Relaxed structures: Co5Cu7

In Co5Cu7, a fraction x of the Co atoms was replaced by Pt. Every composition used one cell of 12 atoms with 5 of these sites, and the atoms and the lattice relaxed.

Co5Cu7 (Cmmm), spin-polarized, relaxed in r2SCAN:
{"group": "Cmmm", "cell": {"a": 5.048, "b": 15.088, "c": 3.553}, "sites": [["Co", "2a", 0, 0, 0], ["Co", "4f", 0.25, 0.25, 0.5], ["Co", "4i", 0, 0.1719, 0], ["Cu", "2b", 0, 0.5, 0], ["Cu", "4i", 0, 0.3361, 0], ["Cu", "8q", 0.2469, 0.0835, 0.5]]}

Co3Pt2Cu7 (P2/m), spin-polarized, relaxed in PBEsol:
{"group": "P2/m", "cell": {"a": 5.16, "b": 3.589, "c": 8.024, "beta": 107.39}, "sites": [["Co", "1f", 0, 0.5, 0.5], ["Co", "2m", 0.15, 0, 0.3415], ["Cu", "1d", 0.5, 0, 0], ["Cu", "2m", 0.3365, 0, 0.6718], ["Cu", "2n", 0.1726, 0.5, 0.8286], ["Cu", "2n", 0.3327, 0.5, 0.1669], ["Pt", "1a", 0, 0, 0], ["Pt", "1h", 0.5, 0.5, 0.5]]}

Co2Pt3Cu7 (Cmmm), spin-polarized, relaxed in PBEsol:
{"group": "Cmmm", "cell": {"a": 5.273, "b": 15.451, "c": 3.605}, "sites": [["Co", "4i", 0, 0.1655, 0], ["Cu", "2b", 0, 0.5, 0], ["Cu", "4i", 0, 0.338, 0], ["Cu", "8q", 0.245, 0.4175, 0.5], ["Pt", "2a", 0, 0, 0], ["Pt", "4f", 0.25, 0.25, 0.5]]}

CoPt4Cu7 (P2/m), spin-polarized, relaxed in PBEsol:
{"group": "P2/m", "cell": {"a": 5.215, "b": 3.712, "c": 8.189, "beta": 106.68}, "sites": [["Co", "1f", 0, 0.5, 0.5], ["Cu", "1d", 0.5, 0, 0], ["Cu", "2m", 0.3492, 0, 0.6768], ["Cu", "2n", 0.1823, 0.5, 0.8346], ["Cu", "2n", 0.3326, 0.5, 0.1615], ["Pt", "1a", 0, 0, 0], ["Pt", "1h", 0.5, 0.5, 0.5], ["Pt", "2m", 0.1462, 0, 0.3367]]}

Pt5Cu7 (Cmmm), relaxed in r2SCAN:
{"group": "Cmmm", "cell": {"a": 5.315, "b": 15.99, "c": 3.752}, "sites": [["Cu", "2b", 0, 0.5, 0], ["Cu", "4i", 0, 0.3397, 0], ["Cu", "8q", 0.2407, 0.4199, 0.5], ["Pt", "2a", 0, 0, 0], ["Pt", "4f", 0.25, 0.25, 0.5], ["Pt", "4i", 0, 0.1635, 0]]}
